Relaxed structures: Ba2LaTaO6

A uniaxial stress strained Ba2LaTaO6 along [1-100]. Positive strain is tensile. The atoms and the rest of the lattice relaxed, so that the only stress is the imposed one.

Ba2LaTaO6 (R-3), relaxed in HSE06 (VASP):
{"group": "R-3", "cell": {"a": 6.138, "c": 14.79}, "sites": [["Ba", "6c", 0, 0, 0.2527], ["La", "3a", 0, 0, 0], ["O", "18f", 0.0337, 0.4563, 0.2444], ["Ta", "3b", 0, 0, 0.5]]}

Ba2LaTaO6 (R-3), relaxed in BEEF-vdW (VASP):
{"group": "R-3", "cell": {"a": 6.207, "c": 14.944}, "sites": [["Ba", "6c", 0, 0, 0.2526], ["La", "3a", 0, 0, 0], ["O", "18f", 0.0333, 0.4565, 0.2445], ["Ta", "3b", 0, 0, 0.5]]}

Ba2LaTaO6 (R-3), -0.75% uniaxial strain along [1-100], relaxed in HSE06 (VASP):
{"group": "P-1", "cell": {"a": 6.065, "b": 6.078, "c": 6.12, "alpha": 90.32, "beta": 119.44, "gamma": 119.82}, "sites": [["Ba", "2i", 0.4933, 0.2487, 0.7403], ["La", "1a", 0, 0, 0], ["O", "2i", 0.0096, 0.7727, 0.3166], ["O", "2i", 0.0702, 0.7246, 0.7982], ["O", "2i", 0.4565, 0.6895, 0.6876], ["Ta", "1g", 0, 0.5, 0.5]]}

Ba2LaTaO6 (R-3), -0.75% uniaxial strain along [1-100], relaxed in PBEsol (VASP):
{"group": "P-1", "cell": {"a": 6.019, "b": 6.05, "c": 6.086, "alpha": 60.6, "beta": 60.83, "gamma": 60.24}, "sites": [["Ba", "2i", 0.2441, 0.2497, 0.2607], ["La", "1a", 0, 0, 0], ["O", "2i", 0.2267, 0.3148, 0.6876], ["O", "2i", 0.2364, 0.78, 0.6777], ["O", "2i", 0.3498, 0.7224, 0.1965], ["Ta", "1h", 0.5, 0.5, 0.5]]}

Ba2LaTaO6 (R-3), -0.75% uniaxial strain along [1-100], relaxed in r2SCAN (VASP):
{"group": "P-1", "cell": {"a": 6.076, "b": 6.097, "c": 6.128, "alpha": 60.4, "beta": 60.69, "gamma": 60.12}, "sites": [["Ba", "2i", 0.2453, 0.2491, 0.2588], ["La", "1a", 0, 0, 0], ["O", "2i", 0.2315, 0.3116, 0.6897], ["O", "2i", 0.2394, 0.774, 0.6824], ["O", "2i", 0.3446, 0.7244, 0.2022], ["Ta", "1h", 0.5, 0.5, 0.5]]}

Ba2LaTaO6 (R-3), -0.75% uniaxial strain along [1-100], relaxed in BEEF-vdW (VASP):
{"group": "P-1", "cell": {"a": 6.131, "b": 6.147, "c": 6.184, "alpha": 90.32, "beta": 119.4, "gamma": 119.86}, "sites": [["Ba", "2i", 0.4939, 0.2489, 0.7407], ["La", "1a", 0, 0, 0], ["O", "2i", 0.0108, 0.7732, 0.3166], ["O", "2i", 0.0693, 0.7243, 0.798], ["O", "2i", 0.4569, 0.6896, 0.6889], ["Ta", "1g", 0, 0.5, 0.5]]}

Ba2LaTaO6 (R-3), +0.75% uniaxial strain along [1-100], relaxed in HSE06 (VASP):
{"group": "P-1", "cell": {"a": 6.063, "b": 6.063, "c": 6.127, "alpha": 119.27, "beta": 90.29, "gamma": 119.84}, "sites": [["Ba", "2i", 0.2479, 0.4931, 0.7395], ["La", "1a", 0, 0, 0], ["O", "2i", 0.226, 0.991, 0.6823], ["O", "2i", 0.2778, 0.9322, 0.2022], ["O", "2i", 0.3083, 0.5436, 0.3126], ["Ta", "1f", 0.5, 0, 0.5]]}

Ba2LaTaO6 (R-3), +0.75% uniaxial strain along [1-100], relaxed in PBEsol (VASP):
{"group": "P-1", "cell": {"a": 6.025, "b": 6.028, "c": 6.103, "alpha": 90.37, "beta": 119.1, "gamma": 119.86}, "sites": [["Ba", "2i", 0.4922, 0.2478, 0.7386], ["La", "1a", 0, 0, 0], ["O", "2i", 0.0101, 0.7785, 0.3204], ["O", "2i", 0.0739, 0.7236, 0.8037], ["O", "2i", 0.4582, 0.6893, 0.6838], ["Ta", "1g", 0, 0.5, 0.5]]}

Ba2LaTaO6 (R-3), +0.75% uniaxial strain along [1-100], relaxed in r2SCAN (VASP):
{"group": "P-1", "cell": {"a": 6.077, "b": 6.078, "c": 6.136, "alpha": 90.32, "beta": 119.17, "gamma": 119.9}, "sites": [["Ba", "2i", 0.4941, 0.2481, 0.7406], ["La", "1a", 0, 0, 0], ["O", "2i", 0.0102, 0.7745, 0.3179], ["O", "2i", 0.0662, 0.7217, 0.7975], ["O", "2i", 0.4567, 0.6923, 0.6888], ["Ta", "1g", 0, 0.5, 0.5]]}

Ba2LaTaO6 (R-3), +0.75% uniaxial strain along [1-100], relaxed in BEEF-vdW (VASP):
{"group": "P-1", "cell": {"a": 6.13, "b": 6.131, "c": 6.192, "alpha": 90.29, "beta": 119.24, "gamma": 119.87}, "sites": [["Ba", "2i", 0.4935, 0.248, 0.7399], ["La", "1a", 0, 0, 0], ["O", "2i", 0.0093, 0.774, 0.3173], ["O", "2i", 0.0672, 0.7224, 0.7977], ["O", "2i", 0.4568, 0.6921, 0.6882], ["Ta", "1g", 0, 0.5, 0.5]]}

Ba2LaTaO6 (R-3), +1.5% uniaxial strain along [1-100], relaxed in HSE06 (VASP):
{"group": "P-1", "cell": {"a": 6.048, "b": 6.05, "c": 6.137, "alpha": 118.96, "beta": 90.21, "gamma": 119.84}, "sites": [["Ba", "2i", 0.2474, 0.4932, 0.7379], ["La", "1a", 0, 0, 0], ["O", "2i", 0.2231, 0.9885, 0.6796], ["O", "2i", 0.2813, 0.9364, 0.2033], ["O", "2i", 0.3076, 0.5436, 0.3118], ["Ta", "1f", 0.5, 0, 0.5]]}

Ba2LaTaO6 (R-3), +1.5% uniaxial strain along [1-100], relaxed in PBEsol (VASP):
{"group": "P-1", "cell": {"a": 6.012, "b": 6.014, "c": 6.111, "alpha": 90.28, "beta": 118.78, "gamma": 119.87}, "sites": [["Ba", "2i", 0.4927, 0.2475, 0.7373], ["La", "1a", 0, 0, 0], ["O", "2i", 0.0129, 0.7817, 0.3235], ["O", "2i", 0.0689, 0.7191, 0.8026], ["O", "2i", 0.4583, 0.6902, 0.6852], ["Ta", "1g", 0, 0.5, 0.5]]}

Ba2LaTaO6 (R-3), +1.5% uniaxial strain along [1-100], relaxed in r2SCAN (VASP):
{"group": "P-1", "cell": {"a": 6.063, "b": 6.065, "c": 6.145, "alpha": 90.25, "beta": 118.85, "gamma": 119.9}, "sites": [["Ba", "2i", 0.4943, 0.2477, 0.7394], ["La", "1a", 0, 0, 0], ["O", "2i", 0.0132, 0.7775, 0.3207], ["O", "2i", 0.0624, 0.7183, 0.7965], ["O", "2i", 0.4567, 0.6924, 0.6897], ["Ta", "1g", 0, 0.5, 0.5]]}

Ba2LaTaO6 (R-3), +1.5% uniaxial strain along [1-100], relaxed in BEEF-vdW (VASP):
{"group": "P-1", "cell": {"a": 6.116, "b": 6.118, "c": 6.202, "alpha": 118.92, "beta": 90.22, "gamma": 119.87}, "sites": [["Ba", "2i", 0.2474, 0.4936, 0.7384], ["La", "1a", 0, 0, 0], ["O", "2i", 0.2232, 0.9883, 0.6801], ["O", "2i", 0.281, 0.9366, 0.2033], ["O", "2i", 0.3073, 0.5433, 0.3111], ["Ta", "1f", 0.5, 0, 0.5]]}

Ba2LaTaO6 (R-3), +1.5% uniaxial strain along [1-100], other dimensions held, relaxed in HSE06 (VASP):
{"group": "P-1", "cell": {"a": 6.079, "b": 6.079, "c": 6.103, "alpha": 61.27, "beta": 61.27, "gamma": 60.64}, "sites": [["Ba", "2i", 0.2489, 0.2522, 0.2586], ["La", "1a", 0, 0, 0], ["O", "2i", 0.224, 0.3206, 0.7046], ["O", "2i", 0.2561, 0.7846, 0.6708], ["O", "2i", 0.3401, 0.7149, 0.207], ["Ta", "1h", 0.5, 0.5, 0.5]]}

Ba2LaTaO6 (R-3), +1.5% uniaxial strain along [1-100], other dimensions held, relaxed in PBEsol (VASP):
{"group": "P-1", "cell": {"a": 6.038, "b": 6.038, "c": 6.061, "alpha": 61.56, "beta": 61.56, "gamma": 60.93}, "sites": [["Ba", "2i", 0.2482, 0.2531, 0.259], ["La", "1a", 0, 0, 0], ["O", "2i", 0.2198, 0.3227, 0.7026], ["O", "2i", 0.2533, 0.7899, 0.667], ["O", "2i", 0.3449, 0.7128, 0.2009], ["Ta", "1h", 0.5, 0.5, 0.5]]}

Ba2LaTaO6 (R-3), +1.5% uniaxial strain along [1-100], other dimensions held, relaxed in r2SCAN (VASP):
{"group": "P-1", "cell": {"a": 6.09, "b": 6.09, "c": 6.113, "alpha": 61.34, "beta": 61.34, "gamma": 60.71}, "sites": [["Ba", "2i", 0.2491, 0.252, 0.2574], ["La", "1a", 0, 0, 0], ["O", "2i", 0.2237, 0.3207, 0.7064], ["O", "2i", 0.2573, 0.7851, 0.6707], ["O", "2i", 0.3389, 0.7149, 0.2077], ["Ta", "1h", 0.5, 0.5, 0.5]]}

Ba2LaTaO6 (R-3), +1.5% uniaxial strain along [1-100], other dimensions held, relaxed in BEEF-vdW (VASP):
{"group": "P-1", "cell": {"a": 6.144, "b": 6.144, "c": 6.168, "alpha": 61.3, "beta": 61.3, "gamma": 60.67}, "sites": [["Ba", "2i", 0.2493, 0.252, 0.2582], ["La", "1a", 0, 0, 0], ["O", "2i", 0.2231, 0.3213, 0.7055], ["O", "2i", 0.2573, 0.7847, 0.6712], ["O", "2i", 0.3395, 0.7161, 0.2072], ["Ta", "1h", 0.5, 0.5, 0.5]]}
